Relaxed structures: Ge

In pure Ge, every Ge atom was replaced by Si or Sn. Each began in the structure of Ge, and the atoms and the lattice relaxed within its symmetry.

Sn (P63/mmc), relaxed in PBE (GPAW):
{"group": "P6_3/mmc", "cell": {"a": 4.688, "c": 15.321}, "sites": [["Sn", "4e", 0, 0, 0.0934], ["Sn", "4f", "1/3", "2/3", 0.1558]]}
